Trigonal Lu2YAlO6 from first principles

Lu2YAlO6 was derived from La2YAlO6 (R-3; itself made from LaAlO3 by substitution) by replacing La by Lu.

The geometry is from r2SCAN (VASP, 520 eV cutoff) under symmetry constraints. Single-point runs followed with the hybrid HSE06 (VASP). Values from PBEsol (VASP) and the machine-learned potential SevenNet-0 follow a separate relaxation.

Computing times, on virtual CPUs of a shared Intel Xeon server
Method | k-points | One run
r2SCAN (VASP) | 5×5×5 | 2.1 min on 4 CPUs
PBEsol (VASP) | 5×5×5 | 3.2 min on 1 CPU
MS2 (VASP) | 5×5×5 | 6.3 min on 1 CPU
HSE06 (VASP) | 3×3×3 | 5.1 min on 8 CPUs
SevenNet-0 | n/a | under 1 s on 1 CPU
One run is the wall time to compute the 10-atom cell from scratch, at fixed geometry with those k-points, plus any analysis of its bands, orbitals and charges, which differs between methods.

Band gap (eV): r2SCAN gives 4.58, HSE06 gives 5.63, PBEsol gives 3.94
Formation energy (eV/atom): r2SCAN gives −3.625, PBEsol gives −3.396, SevenNet-0 gives −3.380
Volume per atom (Å³): r2SCAN gives 12.31, PBEsol gives 12.21, SevenNet-0 gives 12.65
Bulk modulus (GPa): SevenNet-0 gives 132
Harmonic-mean electron mass (m_e): r2SCAN gives 0.484, PBEsol gives 0.444
Harmonic-mean hole mass (m_e): r2SCAN gives 2.06, PBEsol gives 1.98

In r2SCAN the gap is indirect; the valence edge is mainly O p; the conduction edge is mainly Lu s, Y d and Lu d.

At 0 K, SevenNet-0 finds no imaginary vibration in a supercell of 80 atoms.

data_Lu2YAlO6
_symmetry_space_group_name_H-M 'R-3'
_symmetry_Int_Tables_number 148
_cell_length_a 5.619
_cell_length_b 5.619
_cell_length_c 13.506
_cell_angle_alpha 90
_cell_angle_beta 90
_cell_angle_gamma 120
loop_
_atom_site_label
_atom_site_fract_x
_atom_site_fract_y
_atom_site_fract_z
O1 0.0247 0.287 0.0858
Al1 0 0 0
Y1 0 0 0.5
Lu1 0 0 0.2174

Y has 6 O at 2.25 Å; Lu has 6 O at 2.19 to 2.36 Å; Al has 6 O at 1.93 Å.